Crystal record: Y3Ga2AlN6 (Cm)

This crystal was built from In3Ga2AlN6 (Cm; itself made from InN by substitution) by replacing In by Y.

PBEsol: plane-wave DFT (VASP), gave the structure
PBE0@PBE: hybrid DFT (GPAW), at the PBEsol geometry
SevenNet-l3i5+D3(BJ): machine-learned potential, relaxed for itself

Computing times, on virtual CPUs of a shared server
Method | k-points | One run
PBEsol (VASP) | 8×8×3 | not given
LAK (VASP) | 8×8×3 | not given
PBE0@PBE (GPAW) | 4×4×2 | 7.1 min on 4 CPUs
SevenNet-l3i5+D3(BJ) | n/a | 1.3 s on 1 CPU
One run is the wall time to compute the 12-atom cell from scratch, at fixed geometry with those k-points, plus any analysis of its bands, orbitals and charges, which differs between methods.

In PBEsol, the valence edge lies off the points of symmetry and was only roughly located, which at times puts the hole mass 10% or more off.

The crystal is monoclinic (Cm). Its primitive cell in extended XYZ format, in Å:
12
Lattice="0 -3.4706 0 -6.153 1.7353 -0.2409 1.7283 0 -7.8722" pbc="T T T"
N -2.667 -1.735 -6.403
N -2.875 0 -1.01
N -0.369 -1.735 -1.232
N -4.209 -1.735 -3.817
N -1.418 0 -3.817
N 0.496 -1.735 -5.746
Al -1.182 0 -1.899
Ga -2.349 -1.735 -4.492
Ga 0.385 0 -4.77
Y -0.792 -1.735 -7.598
Y -4.444 0 -2.547
Y -3.755 0 -7.122

Al has 4 N at 1.91 to 2.03 Å; Ga has 4 N at 1.94 to 2.08 Å.

At 0 K, SevenNet-l3i5+D3(BJ) finds no imaginary vibration in a supercell of 48 atoms.

Property | Method and value
Band gap (eV) | PBEsol gives 1.58, PBE0@PBE gives 3.46
Formation energy (eV/atom) | PBEsol gives −1.130, SevenNet-l3i5+D3(BJ) gives −1.117
Volume per atom (Å³) | PBEsol gives 14.13, SevenNet-l3i5+D3(BJ) gives 14.28
Bulk modulus (GPa) | SevenNet-l3i5+D3(BJ) gives 133
Harmonic-mean electron mass (m_e) | PBEsol gives 0.247
Harmonic-mean hole mass (m_e) | PBEsol gives 2.20

In PBEsol the gap is indirect; the valence edge is mainly N p.